Relaxed structures: UO3

In UO3, one O atom in 27 (2-fold site) was replaced by N, P or Cl. All runs used one cell of 36 atoms, in which the atoms and the lattice relaxed.

N substituting for O (2-fold site) in UO3 (P-3m1), 1 in 27, spin-polarized, relaxed in PBEsol:
{"group": "R-3m", "cell": {"a": 11.283, "c": 12.381}, "sites": [["N", "3b", 0, 0, 0.5], ["O", "6c", 0, 0, 0.1614], ["O", "18g", 0, 0.3336, 0.5], ["O", "18h", 0.1079, 0.5539, 0.6303], ["O", "18h", 0.1093, 0.2186, 0.6259], ["O", "18h", 0.1102, 0.5551, 0.9588], ["U", "3a", 0, 0, 0], ["U", "6c", 0, 0, 0.3312], ["U", "18f", 0, 0.3343, 0]]}

P substituting for O (2-fold site) in UO3 (P-3m1), 1 in 27, spin-polarized, relaxed in PBEsol:
{"group": "R-3m", "cell": {"a": 11.244, "c": 12.757}, "sites": [["O", "6c", 0, 0, 0.1539], ["O", "18g", 0, 0.3299, 0.5], ["O", "18h", 0.1072, 0.5536, 0.9528], ["O", "18h", 0.1078, 0.2156, 0.6324], ["O", "18h", 0.1081, 0.5541, 0.6298], ["P", "3b", 0, 0, 0.5], ["U", "3a", 0, 0, 0], ["U", "6c", 0, 0, 0.3097], ["U", "18f", 0, 0.3349, 0]]}

Cl substituting for O (2-fold site) in UO3 (P-3m1), 1 in 27, spin-polarized, relaxed in PBEsol (doubtful: the cells may differ in a second way, such as a distortion that only some of them made, so their differences needn't come from the stated change):
36
Lattice="0.0997 6.7495 4.4245 -5.3063 3.0633 -4.0796 -5.7964 -3.4614 4.425" pbc="T T T"
Cl -5.919 3.418 -1.916
O -1.795 1.032 -0.621
O -5.359 0.92 -0.398
O -3.478 4.176 -0.397
O -9.096 0.693 -0.324
O -5.151 7.525 -0.323
U -7.397 -0.248 0.257
O -7.132 4.113 0.29
U -3.486 6.524 0.258
U -9.123 3.002 0.364
U -7.164 6.393 0.364
U -5.359 3.091 0.518
O -7.21 1.794 0.809
O -3.562 2.053 0.794
O -5.163 5.34 0.808
O -9.188 2.956 2.272
O -7.157 6.473 2.272
O -7.497 -0.24 2.391
O -3.544 6.606 2.389
O -5.494 3.168 2.528
O -3.705 -0.015 2.554
O -1.842 3.212 2.554
O -5.786 1.026 4.063
O -7.456 4.301 4.117
O -3.785 4.493 4.062
U -7.516 -0.218 4.419
U -3.572 6.613 4.418
U -5.596 3.227 4.542
O -5.75 -1.261 4.754
O -1.786 5.604 4.757
O -3.845 2.217 4.865
O -7.602 2.082 5.159
O -5.606 5.538 5.159
O -9.342 5.389 5.285
O -5.598 3.228 6.573
U -5.674 3.271 8.586
